Crystal record: Bi4SbO4I (C2/m)

This crystal was modelled from Bi4PO4I (C2/m; itself made from Bi2O2Se by substitution) by replacing P by Sb.

PBEsol: plane-wave DFT (VASP), gave the structure
MACE-MPA-0: machine-learned potential, relaxed for itself

Computing times, on virtual CPUs of a shared server
Method | k-points | One run
PBEsol (VASP) | 9×9×4 | 2.5 min on 8 CPUs
MACE-MPA-0 | n/a | under 1 s on 1 CPU
One run is the wall time to compute the 10-atom cell from scratch, at fixed geometry with those k-points, plus any analysis of its bands, orbitals and charges, which differs between methods.

A machine-learned potential finds that this structure, once disturbed, distorts and gains at least 22 meV per atom. The density of states is a broadened average over interpolated bands, and can be 20% or more from the value at the Fermi level itself. The formation energy's elemental references include the I2 molecule.

Monoclinic, C2/m (No. 12), with a = 13.345 Å, b = 3.937 Å, c = 8.101 Å, β = 107.0°
O 4i (0.7516, 0, 0.121), 4i (0.2558, 0, 0.376)
Sb 2a (0, 0, 0)
I 2c (0, 0, 1/2)
Bi 4i (0.3544, 0, 0.154), 4i (0.6619, 0, 0.321)

At 0 K, MACE-MPA-0 finds it unstable, with imaginary vibration in a supercell of 80 atoms (down to 40i cm⁻¹).

Method | Formation energy (eV/atom) | Volume per atom (Å³) | Bulk modulus (GPa) | Density of states at E_F (states/eV per atom)
PBEsol | −0.932 | 20.35 | n/a | 0.08
MACE-MPA-0 | −0.960 | 21.20 | 50 | n/a

It has no band gap in PBEsol, and the states at the Fermi level are mainly Bi p and Sb p.